Relaxed structures: WP2

Shear strain was applied to WP2 between [010] and [100]. The strain is the decrease of the right angle between them, in hundredths of a radian. Only the atoms relaxed in the strained cells.

WP2 (Cmc21), relaxed in r2SCAN+SOC:
{"group": "Cmc2_1", "cell": {"a": 3.182, "b": 11.172, "c": 4.989}, "sites": [["P", "4a", 0, 0.2994, 0.6995], ["P", "4a", 0, 0.4308, 0.3825], ["W", "4a", 0, 0.0933, 0.5009]]}

WP2 (Cmc21), +2.25% shear strain between [010] and [100], relaxed in r2SCAN:
{"group": "P2_1", "cell": {"a": 3.183, "b": 4.991, "c": 5.773, "beta": 104.71}, "sites": [["P", "2a", 0.3033, 0.8006, 0.5989], ["P", "2a", 0.4339, 0.1174, 0.8617], ["W", "2a", 0.0918, 0.999, 0.1867]]}

WP2 (Cmc21), +2.25% shear strain between [010] and [100], relaxed in PBEsol:
{"group": "P2_1", "cell": {"a": 3.15, "b": 4.954, "c": 5.751, "beta": 104.6}, "sites": [["P", "2a", 0.3013, 0.7995, 0.594], ["P", "2a", 0.4334, 0.1172, 0.8598], ["W", "2a", 0.0914, 0.0003, 0.1863]]}

WP2 (Cmc21), +4.5% shear strain between [010] and [100], relaxed in r2SCAN:
{"group": "P2_1", "cell": {"a": 3.183, "b": 4.991, "c": 5.74, "beta": 103.51}, "sites": [["P", "2a", 0.3071, 0.8007, 0.5989], ["P", "2a", 0.4369, 0.1175, 0.8616], ["W", "2a", 0.0903, 0.9989, 0.1869]]}

WP2 (Cmc21), +4.5% shear strain between [010] and [100], relaxed in PBEsol:
{"group": "P2_1", "cell": {"a": 3.15, "b": 4.954, "c": 5.718, "beta": 103.4}, "sites": [["P", "2a", 0.3056, 0.7996, 0.594], ["P", "2a", 0.4369, 0.1173, 0.8598], ["W", "2a", 0.0897, 0.0001, 0.1865]]}

WP2 (Cmc21), +6.75% shear strain between [010] and [100], relaxed in r2SCAN:
{"group": "P2_1", "cell": {"a": 3.184, "b": 4.991, "c": 5.707, "beta": 102.3}, "sites": [["P", "2a", 0.311, 0.8009, 0.5989], ["P", "2a", 0.4398, 0.1175, 0.8616], ["W", "2a", 0.0888, 0.9986, 0.1872]]}

WP2 (Cmc21), +6.75% shear strain between [010] and [100], relaxed in PBEsol:
{"group": "P2_1", "cell": {"a": 3.151, "b": 4.954, "c": 5.685, "beta": 102.19}, "sites": [["P", "2a", 0.3101, 0.7998, 0.5941], ["P", "2a", 0.4403, 0.1173, 0.8598], ["W", "2a", 0.0881, 0.9999, 0.1867]]}

WP2 (Cmc21), +6.75% shear strain between [010] and [100], relaxed in r2SCAN+SOC:
{"group": "P2_1", "cell": {"a": 3.184, "b": 4.989, "c": 5.707, "beta": 102.29}, "sites": [["P", "2a", 0.3108, 0.8009, 0.5988], ["P", "2a", 0.4397, 0.1176, 0.8615], ["W", "2a", 0.0889, 0.9986, 0.1872]]}
